Tetragonal CaGeF4 from first principles

CaGeF4 was modelled from BaPbF4 (P4/nmm; itself made from BaSnF4 by substitution) by replacing Ba by Ca, then replacing Pb by Ge.

Quantum ESPRESSO relaxed the cell in PBE+D3(BJ), with GBRV 1.5 ultrasoft PBE pseudopotentials, cutoffs of 60 Ry for the orbitals and 480 Ry for the density, and Gaussian smearing of 0.02 eV. That geometry also served for the hybrid HSE06@PBE (GPAW). A copy was also relaxed with the machine-learned potential PET-MAD-S 1.6+D3(BJ).

Computing times, on virtual CPUs of a shared server
Method | k-points | One run
PBE+D3(BJ) (Quantum ESPRESSO) | 6×6×3 | 3.2 min on 2 CPUs
HSE06@PBE (GPAW) | 3×3×2 | not given
PET-MAD-S 1.6+D3(BJ) | n/a | under 1 s on 1 CPU
One run is the wall time to compute the 12-atom cell from scratch, at fixed geometry with those k-points, plus any analysis of its bands, orbitals and charges, which differs between methods.

A machine-learned potential finds that this structure, once disturbed, distorts and gains at least 70 meV per atom. The HSE06@PBE k-mesh misses a band edge, which was reached by a step of 0.62 eV along the PBE+D3(BJ) bands.

Band gap (eV): PBE+D3(BJ) gives 4.21, HSE06@PBE gives 5.43
Formation energy (eV/atom): PBE+D3(BJ) gives −2.950, PET-MAD-S 1.6+D3(BJ) gives −3.169
Volume per atom (Å³): PBE+D3(BJ) gives 13.84, PET-MAD-S 1.6+D3(BJ) gives 13.08

In PBE+D3(BJ) the gap is direct; the valence edge is mainly Ge s and F p; the conduction edge is mainly Ge p. GLLB-SC in the program GPAW has no result, as it didn't converge within the allowed steps.

At 0 K, PET-MAD-S 1.6+D3(BJ) finds it unstable, with imaginary vibration at the zone centre (down to 134i cm⁻¹).

The crystal is tetragonal (P4/nmm). Its primitive cell in fractional coordinates:
a, b, c = 4.139, 4.139, 9.694 Å; α, β, γ = 90°, 90°, 90°
F 0 0 0.809
F 0.5 0.5 0.809
F 0.5 0.5 0.191
F 0 0 0.191
F 0 0 0.5
F 0.5 0.5 0.5
F 0 0.5 0.3307
F 0.5 0 0.6693
Ca 0 0.5 0.619
Ca 0.5 0 0.381
Ge 0 0.5 0.1347
Ge 0.5 0 0.8653